VCoSi (P63/mmc)

This crystal was derived from VNiSi (Pnma) by relaxing it anew from a structure of space group P63/mmc, then replacing Ni by Co.

Method
We optimised the atoms and lattice with plane-wave r2SCAN in our DFT code, keeping the symmetry. We then ran the hybrid HSE06 (our DFT code) and RPA@r2SCAN (VASP) on the result. For comparison we relaxed it with PBEsol (VASP).

Computing times, on virtual CPUs of a shared AMD EPYC server
Method | k-points | One run
r2SCAN (our DFT code) | 11×11×7 | 29 s on 1 CPU
r2SCAN (VASP) | 11×11×7 | not given
PBEsol (VASP) | 11×11×7 | not given
rSCAN (VASP) | 11×11×7 | not given
HSE06 (our DFT code) | 10×10×7 | 31 s on 6 CPUs
RPA@r2SCAN (VASP) | n/a | not given
One run is the wall time to compute the 6-atom cell from scratch, at fixed geometry with those k-points, plus any analysis of its bands, orbitals and charges, which differs between methods. The RPA's time for a cell covers about twenty starts of its program, on the primitive cell and several k-meshes, which count as one run.

The properties listed below are for a state with no moment on Co. The RPA's numerical error is about 5 meV per atom in a crystal with a clear gap and 15 in one without, or at times three times that, so it doesn't resolve smaller differences. Its formation energies count from magnetic elements whose own energies can be 0.1 to 0.2 eV per atom off. HSE06 tends to make a metal's bands too wide and its moments too large, so a GGA is often nearer to measurement. The density of states is a broadened average over interpolated bands, and can be 20% or more from the value at the Fermi level itself.

Structure
Hexagonal, P63/mmc (No. 194), with a = 4.004 Å, c = 4.997 Å
Si 2d (2/3, 1/3, 1/4)
V 2a (0, 0, 0)
Co 2c (1/3, 2/3, 1/4)

Stability
At 0 K, the machine-learned potential PET-OMat-S finds no imaginary vibration in a supercell of 48 atoms.

Properties
Property | r2SCAN | HSE06 | PBEsol | RPA@r2SCAN
Formation energy (eV/atom) | −0.430 | n/a | −0.574 | −0.396
Volume per atom (Å³) | 11.56 | n/a | 11.46 | n/a
Density of states within 0.4 eV of E_F (states/eV per atom) | 0.96 | 0.62 | 1.02 | n/a

It has no band gap in r2SCAN, and the states at the Fermi level are mainly V d and Co d. It has none in HSE06 either.

Experiment
A sample of this composition has been made, with a cell that fits Pnma (Landrum et al., 1998).